Relaxed structures: AlBN2

In AlBN2, every N atom was replaced by P, As or Sb. Each began in the structure of AlBN2, and the atoms and the lattice relaxed within its symmetry.

AlBP2 (P-6m2), unstable to distortion according to a learned potential, relaxed in PBE+D3(BJ) (VASP):
{"group": "P-6m2", "cell": {"a": 3.631, "c": 6.969}, "sites": [["Al", "1e", "2/3", "1/3", 0], ["B", "1b", 0, 0, 0.5], ["P", "1a", 0, 0, 0], ["P", "1d", "1/3", "2/3", 0.5]]}

AlBAs2 (P-6m2), unstable to distortion according to a learned potential, relaxed in PBE+D3(BJ) (VASP):
{"group": "P-6m2", "cell": {"a": 3.795, "c": 7.177}, "sites": [["Al", "1e", "2/3", "1/3", 0], ["As", "1a", 0, 0, 0], ["As", "1d", "1/3", "2/3", 0.5], ["B", "1b", 0, 0, 0.5]]}
